Al5P2Sb3 (C2)

Al5P2Sb3 was built from In5P2As3 (C2; itself made from InAs by substitution) by replacing In by Al, then replacing As by Sb.

r2SCAN: meta-GGA DFT (our DFT code), gave the structure
G0W0@r2SCAN: many-body GW (VASP), at the r2SCAN geometry
PBEsol: plane-wave DFT (our DFT code), relaxed for itself

Computing times, on virtual CPUs of a shared Intel Xeon server
Method | k-points | One run
r2SCAN (our DFT code) | 6×6×5 | 2.5 min on 1 CPU
PBEsol (our DFT code) | 6×6×5 | 2.1 min on 1 CPU
rMGGAC (VASP) | 6×6×5 | not given
HSE06 (our DFT code) | 3×3×3 | 84 s on 1 CPU
HSE12s+SOC (our DFT code) | 3×3×3 | 3.1 min on 4 CPUs
G0W0@r2SCAN (VASP) | 3×3×2 | not given
evGW@r2SCAN (VASP) | 3×3×2 | not given
One run is the wall time to compute the 10-atom cell from scratch, at fixed geometry with those k-points, plus any analysis of its bands, orbitals and charges, which differs between methods.

The G0W0@r2SCAN gap is rough, as its basis and k-mesh aren't fully converged. Spin-orbit coupling is left out of the properties listed below, though the crystal holds Sb. The formation energy's elemental references include orthorhombic P.

The crystal is monoclinic (C2). Its primitive cell in fractional coordinates:
a, b, c = 7.188, 7.188, 9.315 Å; α, β, γ = 130.11°, 130.11°, 48.36°
P 0.6062 0.6064 0.4082
P 0.3936 0.3938 0.5918
Sb 0.0008 0.9992 0
Sb 0.1961 0.1943 0.7898
Sb 0.8057 0.8039 0.2102
Al 0.457 0.9547 0.3268
Al 0.0453 0.543 0.6732
Al 0.6397 0.1896 0.1224
Al 0.2952 0.7048 0.5
Al 0.8104 0.3603 0.8776

At 0 K, r2SCAN finds no imaginary vibration at the zone centre.

Property | Method and value
Band gap (eV) | r2SCAN gives 1.45, G0W0@r2SCAN gives 1.92, PBEsol gives 1.05
Formation energy (eV/atom) | r2SCAN gives −0.423, PBEsol gives −0.274
Volume per atom (Å³) | r2SCAN gives 25.47, PBEsol gives 25.25
Mean static permittivity | r2SCAN gives 11.1
Bulk modulus (GPa) | PBEsol gives 65

In r2SCAN the gap is indirect; the valence edge is mainly Sb p and P p; the conduction edge is mainly Al p. evGW@r2SCAN tends to overestimate gaps. The self-consistent evGW@r2SCAN in the program VASP gives a band gap of 1.98 eV.